Tetragonal AuPbTeF from first principles

AuPbTeF was derived from AgPbTeF (P4/nmm) by replacing Ag by Au.

Method
We optimised the atoms and lattice with plane-wave PBEsol in VASP, keeping the symmetry. We then ran the hybrid HSE06 (VASP) on the result. For comparison we relaxed it with the machine-learned potential SevenNet-l3i5 and r2SCAN (VASP).

Computing times, on virtual CPUs of a shared Intel Xeon server
Method | k-points | One run
PBEsol (VASP) | 8×8×4 | 2.6 min on 2 CPUs
r2SCAN (VASP) | 8×8×4 | 3.9 min on 6 CPUs
HSE06 (VASP) | 5×5×2 | 9.3 min on 16 CPUs
RS-DDH (VASP) | 5×5×2 | 5.4 min on 16 CPUs
SevenNet-l3i5 | n/a | under 1 s on 1 CPU
One run is the wall time to compute the 8-atom cell from scratch, at fixed geometry with those k-points, plus any analysis of its bands, orbitals and charges, which differs between methods. One run of RS-DDH (VASP) leaves out the run for its permittivity.

A machine-learned potential finds that this structure, once disturbed, distorts and gains at least 50 meV per atom. Spin-orbit coupling is left out of the properties listed below, though the crystal holds Pb and Te.

Structure
The crystal is tetragonal, P4/nmm (No. 129, origin choice 1), with a = 4.149 Å, c = 9.997 Å. Its sites are F 2b (0, 0, 1/2); Au 2a (0, 0, 0); Te 2c (0, 1/2, 0.200); Pb 2c (1/2, 0, 0.351). Pb has 4 F at 2.55 Å.

Stability
At 0 K, PBEsol finds it unstable, with imaginary vibration at the zone centre (down to 31i cm⁻¹).

Properties
Band gap (eV): PBEsol gives 0.40, HSE06 gives 0.95, r2SCAN gives 0.62
Formation energy (eV/atom): PBEsol gives −0.890, SevenNet-l3i5 gives −0.915, r2SCAN gives −1.005
Volume per atom (Å³): PBEsol gives 21.51, SevenNet-l3i5 gives 22.97, r2SCAN gives 22.29
Bulk modulus (GPa): PBEsol gives 66, r2SCAN gives 62
Harmonic-mean electron mass (m_e): r2SCAN gives 0.284
Harmonic-mean hole mass (m_e): r2SCAN gives 0.61
Shear modulus (GPa): PBEsol gives 22, r2SCAN gives 20
Debye temperature from elasticity (K): PBEsol gives 174, r2SCAN gives 168
Highest TO phonon at Γ (cm⁻¹): PBEsol gives 213, SevenNet-l3i5 gives 181, r2SCAN gives 218

In PBEsol the gap is indirect; the valence edge is mainly Te p and Au d; the conduction edge is mainly Au d and Au s.